Crystal record: In3Al2N3Sb2 (Imm2)

This crystal was modelled from In3Al2As3Sb2 (Imm2; itself made from InAs by substitution) by replacing As by N.

Method
r2SCAN: meta-GGA DFT (VASP), gave the structure
PBEsol: plane-wave DFT (VASP), relaxed for itself
PET-OMat-S: machine-learned potential, relaxed for itself

Computing times, on virtual CPUs of a shared Intel Xeon server
Method | k-points | One run
r2SCAN (VASP) | 9×9×9 | 4.3 min on 16 CPUs
PBEsol (VASP) | 9×9×9 | 3.7 min on 8 CPUs
HSE06 (VASP) | 5×5×5 | 60 min on 16 CPUs
PET-OMat-S | n/a | under 1 s on 1 CPU
One run is the wall time to compute the 10-atom cell from scratch, at fixed geometry with those k-points, plus any analysis of its bands, orbitals and charges, which differs between methods.

An atom moved by 0.9 Å as the cell relaxed, so its bonds may not be those that it was built with. A machine-learned potential finds that this structure, once disturbed, distorts and gains at least 110 meV per atom. Optical values are for the mean permittivity over polarisations, from direct transitions, broadened by 0.1 eV or more, and lack excitons, local fields and phonons. They have a k-mesh of their own (12×12×12), which can leave them a few per cent off. Free electrons have Gaussian fillings of 0.2 eV here, and an assumed damping of 0.1 eV. In tests on transparent crystals, the index at 589 nm was typically 11% too high in PBEsol and 6% too high in r2SCAN. In tests on known metals, the reflectance of orange or red light was typically 5 points off, but up to 30 in coloured ones such as copper and gold. In tests on known crystals, the index and extinction at 193 nm were typically 0.1 off, and at times 0.6. The density of states is a broadened average over interpolated bands, and can be 20% or more from the value at the Fermi level itself.

Structure
The crystal is orthorhombic, Imm2 (No. 44), with a = 3.803 Å, b = 3.820 Å, c = 26.989 Å. Its sites are Al 2b (0, 1/2, 0.2538), 2b (0, 1/2, 0.4611); N 2a (0, 0, 0.9853), 2a (0, 0, 0.5713), 2a (0, 0, 0.4352); In 2b (0, 1/2, 0.0290), 2b (1/2, 0, 0.1133), 2b (1/2, 0, 0.3931); Sb 2a (0, 0, 0.1902), 2a (0, 0, 0.8178).

Properties
Property | r2SCAN | PBEsol | PET-OMat-S
Formation energy (eV/atom) | −0.121 | −0.039 | −0.014
Volume per atom (Å³) | 19.60 | 19.45 | 20.20
Reflectance at 589 nm (%) | 23.4 | 28.6 | n/a
Refractive index at 589 nm | 2.81 | 3.18 | n/a
Extinction coefficient at 193 nm | 1.83 | 1.83 | n/a
Density of states at E_F (states/eV per atom) | 0.17 | 0.21 | n/a

It has no band gap in r2SCAN.

Stability
At 0 K, PET-OMat-S finds it unstable against strain.